CoSb2O4 (P42/mbc)

CoSb2O4 was built from NiSb2O4 (P42/mbc) by replacing Ni by Co.

PBE: plane-wave DFT (VASP), gave the structure
PET-OMat-S: machine-learned potential, relaxed for itself

Computing times, on virtual CPUs of a shared Intel Xeon (Granite Rapids) server
Method | k-points | One run
PBE (VASP) | 5×4×4 | not given
r2SCAN (our DFT code) | 5×4×4 | 3.8 min on 4 CPUs
PET-OMat-S | n/a | under 1 s on 1 CPU
One run is the wall time to compute the 28-atom cell from scratch, at fixed geometry with those k-points, plus any analysis of its bands, orbitals and charges, which differs between methods.

PBE often misses the gap of magnetic compounds like this one. Bulk CoSb2O4 was computed with parallel spins. At its relaxed geometry under PBE, one antiparallel start ends about 90 meV per magnetic atom higher, and no other order was tried.

data_CoSb2O4
_symmetry_space_group_name_H-M 'P42/mbc'
_symmetry_Int_Tables_number 135
_cell_length_a 8.61
_cell_length_b 8.61
_cell_length_c 5.943
_cell_angle_alpha 90
_cell_angle_beta 90
_cell_angle_gamma 90
loop_
_atom_site_label
_atom_site_fract_x
_atom_site_fract_y
_atom_site_fract_z
O1 0.4021 0.1375 0
O2 0.1769 0.3231 0.25
Co1 0 0.5 0.25
Sb1 0.1741 0.1636 0

Formation energy (eV/atom): PBE gives −1.137
Spin moment per atom (μB): PBE gives 0.43
Volume per atom (Å³): PBE gives 15.73, PET-OMat-S gives 15.98

It has no band gap in PBE. The hybrid r2SCANh in our DFT code has no result, as its electronic state failed the program's own checks.

The measured lattice constant a is 8.4934 Å at 300 K (De Laune et al., 2012), while PBE gives 8.610 Å. The measured lattice constant c is 5.92387 Å at 300 K (De Laune et al., 2012), while PBE gives 5.943 Å. The measured volume per atom is 15.26 Å³ at 300 K (De Laune et al., 2012), while PBE gives 15.73 Å³. The measured ordered moment of Co is 3.73 μB (quoted by Cumby, 2014; it includes the orbital moment), while PBE gives 2.57 μB.

At 0 K, PET-OMat-S finds it unstable against strain.